Orthorhombic Nb2WReSe8 from first principles

The starting structure is that of WSe2 (P6_3/mmc), with 1/2 of the W replaced by Nb and 1/4 of the W replaced by Re in one ordered arrangement.

The geometry is from r2SCAN+rVV10 (500 eV cutoff) under symmetry constraints. Single-point runs followed with the hybrid HSE06 and all-electron LDA+SOC (Elk). Values from rVV10 follow a separate relaxation.

Computing times, on virtual CPUs of a shared AMD EPYC server
Method | k-points | One run
r2SCAN+rVV10 | 10×3×6 | 2.6 min on 4 CPUs
rVV10 | 10×3×6 | 3.2 min on 2 CPUs
LDA+SOC (Elk) | 10×3×6 | not given
r2SCAN | 10×3×6 | 3.3 min on 2 CPUs
HSE06 | 10×3×6 | 3.4 min on 16 CPUs
PBEsol+DMFT (w2dynamics) | 10×6×4 | not given
One run is the wall time to compute the 12-atom cell from scratch, at fixed geometry with those k-points, plus any analysis of its bands, orbitals and charges, which differs between methods. DMFT's k-points and times are for primitive cells, which can have fewer atoms, and one run covers its bands and all the iterations of its loop.

r2SCAN+rVV10 tends to overstate a metal's moments. HSE06 tends to make a metal's bands too wide and its moments too large, so a GGA is often nearer to measurement. The density of states is a broadened average over interpolated bands, and can be 20% or more from the value at the Fermi level itself. The spins were started parallel, and another order may lie lower.

The crystal is orthorhombic (Pmm2). Its primitive cell in POSCAR format:
Nb2WReSe8
1.0
3.4115 0 0
0 12.7913 0
0 0 5.8422
Se Nb W Re
8 2 1 1
Direct
0.5 0.8766 0.1707
0 0.3679 0.3314
0.5 0.1234 0.1707
0 0.6321 0.3314
0 0.872 0.6667
0.5 0.368 0.8317
0 0.128 0.6667
0.5 0.632 0.8317
0.5 0.5 0.1662
0 0.5 0.6657
0.5 0 0.8277
0 0 0.3396

At 0 K, rVV10 finds a vibration that is very soft or unstable.

Formation energy (eV/atom): r2SCAN+rVV10 gives −0.699, rVV10 gives −0.534
Spin moment per atom (μB): r2SCAN+rVV10 gives 0.14, HSE06 gives 0.16, rVV10 gives 0.01, LDA+SOC gives 0.00
Volume per atom (Å³): r2SCAN+rVV10 gives 21.24, rVV10 gives 21.87
Bulk modulus (GPa): r2SCAN+rVV10 gives 48
Density of states within 0.4 eV of E_F (states/eV per atom): r2SCAN+rVV10 gives 0.37, HSE06 gives 0.24, rVV10 gives 0.53, LDA+SOC gives 0.51
Shear modulus (GPa): r2SCAN+rVV10 gives 31

It has no band gap in r2SCAN+rVV10. It has none in HSE06 either. Dynamical mean-field theory (PBEsol+DMFT in w2dynamics; U = 3 eV and J = 0.48 eV on Nb d; a static U of 3 eV on Se p) describes the paramagnet at 600 K. Such results depend on U and J, and some true Mott insulators stay metals. The paramagnet is a Fermi liquid. It has a mass enhancement of 1.1 and no large unscreened d moment.